Relaxed structures: Ga4Se3S

In Ga4Se3S, every Ga atom was replaced by Al or In. Each began in the structure of Ga4Se3S, and the atoms and the lattice relaxed within its symmetry.

Ga4Se3S (P3m1), relaxed in PBE+D3(BJ) (VASP):
{"group": "P3m1", "cell": {"a": 3.726, "c": 31.522}, "sites": [["Ga", "1a", 0, 0, 0.0399], ["Ga", "1a", 0, 0, 0.4627], ["Ga", "1a", 0, 0, 0.5401], ["Ga", "1a", 0, 0, 0.9625], ["Ga", "1b", "1/3", "2/3", 0.708], ["Ga", "1b", "1/3", "2/3", 0.7856], ["Ga", "1c", "2/3", "1/3", 0.2155], ["Ga", "1c", "2/3", "1/3", 0.2931], ["S", "1a", 0, 0, 0.3256], ["S", "1a", 0, 0, 0.6755], ["Se", "1a", 0, 0, 0.1775], ["Se", "1a", 0, 0, 0.8237], ["Se", "1b", "1/3", "2/3", 0.078], ["Se", "1b", "1/3", "2/3", 0.9244], ["Se", "1c", "2/3", "1/3", 0.4246], ["Se", "1c", "2/3", "1/3", 0.5782]]}

In4Se3S (P3m1), relaxed in PBE+D3(BJ) (VASP):
{"group": "P3m1", "cell": {"a": 3.996, "c": 33.103}, "sites": [["In", "1a", 0, 0, 0.0435], ["In", "1a", 0, 0, 0.4593], ["In", "1a", 0, 0, 0.5436], ["In", "1a", 0, 0, 0.9592], ["In", "1b", "1/3", "2/3", 0.7043], ["In", "1b", "1/3", "2/3", 0.7888], ["In", "1c", "2/3", "1/3", 0.2121], ["In", "1c", "2/3", "1/3", 0.2966], ["S", "1a", 0, 0, 0.3303], ["S", "1a", 0, 0, 0.6706], ["Se", "1a", 0, 0, 0.1726], ["Se", "1a", 0, 0, 0.8284], ["Se", "1b", "1/3", "2/3", 0.0831], ["Se", "1b", "1/3", "2/3", 0.9197], ["Se", "1c", "2/3", "1/3", 0.4199], ["Se", "1c", "2/3", "1/3", 0.5831]]}
